Na3V3O8 (P-3m1)

The starting structure is Materials Project mp-1176342.

Method
VASP relaxed the atoms and the lattice in PBE+U, with PBE PAW potentials (O, Na_pv, V_pv), a 520 eV cutoff, Gaussian smearing of 0.05 eV, U = 3.25 eV on V d and 5×5×5 k-points along the computed cell's own vectors. r2SCAN was run once at that geometry, with no U, from the same starting spins. The spins are collinear and spin–orbit coupling is left out, so no moment has an orbital part. An atom's moment is the part within a sphere round it, so the atoms' moments needn't add up to the cell's. In a test, such moments on V to Ni lay typically 0.2 to 0.4 μB from measured ordered moments. In a test, a search of spin orders like the one below ended with antiparallel spins for three in four known antiferromagnets, and with parallel ones for seven in eight ferromagnets.

Computing times, on virtual CPUs of a shared Intel Xeon server
Method | k-points | Work | Runs | Total CPU time
PBE+U (VASP) | 5×5×5 | 1 cell of 28 atoms, relaxed | 9 | 9.1 h
r2SCAN (VASP) | 5×5×5 | 1 cell of 28 atoms, fixed geometry | 1 | 3.8 h
A total includes any relaxation, mostly from another method's geometry, and further runs for band edges, spin states, other properties or references, whose cells and meshes can differ.

A machine-learned potential finds that the relaxed structure, once disturbed, distorts and gains about 28 meV per atom or more. The PBE+U formation energy is against the pure elements, each relaxed by the same method but with no U on V. It includes the fitted corrections of Wang et al. (2021) that the Materials Project uses: −0.687 eV for each O and −1.700 eV for each V. In a test on known compounds, such values lay typically 0.05 eV per atom from measured enthalpies, and over 0.18 in one case of ten. It doesn't show whether the crystal is stable against other compounds.

Structure
The crystal is trigonal (P-3m1). Its 28-atom cell in extended XYZ format, in Å:
28
Lattice="-5.6208 0 0 2.8104 -4.8678 -6.8808 2.8104 -4.8678 6.8808" pbc="T T T"
O 0 -6.49 3.316
O 0 -3.245 -3.316
O -1.413 -5.675 5.662
O 1.413 -5.675 5.662
O 2.81 -6.482 1.219
O -2.81 -3.254 -1.219
O -1.413 -4.061 -5.662
O 1.413 -4.061 -5.662
O 0 -6.49 -3.564
O 0 -3.245 3.564
O -1.413 -5.675 -1.218
O 1.413 -5.675 -1.218
O 0 -1.614 1.219
O 0 -8.122 -1.219
O -1.413 -4.061 1.218
O 1.413 -4.061 1.218
Na 2.81 -4.868 -3.44
Na 0 -6.49 1.104
Na 0 -3.245 -1.104
Na 2.81 -4.868 3.44
Na -2.81 -1.623 1.104
Na 2.81 -8.113 -1.104
V 0 0 0
V -2.81 -1.623 -1.886
V 2.81 -8.113 1.886
V 2.81 -4.868 0
V 0 -6.49 -1.886
V 0 -3.245 1.886

Spin moments in μB, in the same order of atoms:
PBE+U: 0.00 0.00 −0.01 −0.01 0.01 0.01 −0.01 −0.01 0.00 0.00 0.01 0.01 −0.01 −0.01 0.01 0.01 0.00 0.00 0.00 0.00 0.00 0.00 1.80 0.02 0.02 −1.80 −0.02 −0.02
r2SCAN: 0.00 0.00 −0.02 −0.02 0.02 0.02 −0.02 −0.02 0.00 0.00 0.02 0.02 −0.02 −0.02 0.02 0.02 0.00 0.00 0.00 0.00 0.00 0.00 1.68 0.04 0.04 −1.68 −0.04 −0.04

Results
Property | Method and value
Net spin moment of the 28-atom cell | PBE+U gives 0.00 μB, r2SCAN gives 0.00 μB
Formation energy | PBE+U gives −2.372 eV/atom
Volume | PBE+U gives 13.45 Å³ per atom

In PBE+U the state given has antiparallel spins that cancel, and a gap at the computed k-points. Its spins started with sizes of 3 μB on some of the V. The cell was doubled to hold this order. The crystal was first relaxed from a start with parallel spins, and two other patterns of signs were then tried at that geometry. The lower lay 126 meV per atom of V below the first state, so it was relaxed in its turn and is the one given. The first had parallel spins, with a net moment of 4.00 μB for this cell. An order that wasn't tried may lie lower. The relaxation kept the symmetry of the atoms and their starting spins. Any distortions of under 0.02 Å were then averaged out.